Computed properties of Pd4GeHf (P-6m2)

Pd4GeHf was modelled from Pt4GeSi (P-6m2; itself made from Co2Ge by substitution) by replacing Pt by Pd, then replacing Si by Sn, then replacing Sn by Hf.

How was it computed?
We optimised the atoms and lattice with plane-wave PBEsol in GPAW, keeping the symmetry. For comparison we relaxed it with the machine-learned potential SevenNet-l3i5.

Computing times, on virtual CPUs of a shared server
Method | k-points | One run
PBEsol (GPAW) | 10×10×7 | 1.8 min on 2 CPUs
r2SCAN (VASP) | 10×10×7 | not given
SevenNet-l3i5 | n/a | under 1 s on 1 CPU
One run is the wall time to compute the 6-atom cell from scratch, at fixed geometry with those k-points, plus any analysis of its bands, orbitals and charges, which differs between methods.

A machine-learned potential finds that this structure, once disturbed, distorts and gains at least 82 meV per atom. The density of states is a broadened average over interpolated bands, and can be 20% or more from the value at the Fermi level itself.

What does the calculation predict?
Property | Method and value
Formation energy (eV/atom) | PBEsol gives −0.539, SevenNet-l3i5 gives −0.621
Volume per atom (Å³) | PBEsol gives 15.66, SevenNet-l3i5 gives 16.20
Bulk modulus (GPa) | SevenNet-l3i5 gives 147
Density of states at E_F (states/eV per atom) | PBEsol gives 0.59

It has no band gap in PBEsol.

What is known of its stability?
At 0 K, SevenNet-l3i5 finds it unstable, with imaginary vibration at the zone centre (down to 38i cm⁻¹).

Where are the atoms?
The crystal is hexagonal (P-6m2). Its primitive cell in JSON:
{"lattice_angstrom": [[4.455, 0.0, 0.0], [-2.2275, 3.8582, 0.0], [0.0, 0.0, 5.4659]], "species": ["Hf", "Ge", "Pd", "Pd", "Pd", "Pd"], "fractional": [[0.3333, 0.6667, 0.5], [0.0, 0.0, 0.0], [0.3333, 0.6667, 0.0], [0.6667, 0.3333, 0.2518], [0.6667, 0.3333, 0.7482], [0.0, 0.0, 0.5]]}